Relaxed structures: V2WGe6

In V2WGe6, every V atom was replaced by Nb or Ta. Each began in the structure of V2WGe6, and the atoms and the lattice relaxed within its symmetry.

Ta2WGe6 (C222), held on the lattice of V2WGe6, relaxed in PBE (VASP):
{"group": "C222", "cell": {"a": 4.853, "b": 8.399, "c": 6.647}, "sites": [["Ge", "4g", 0, 0.1653, 0], ["Ge", "8l", 0.2462, 0.0809, 0.6687], ["Ta", "4k", 0.25, 0.25, 0.3348], ["W", "2b", 0, 0.5, 0]]}
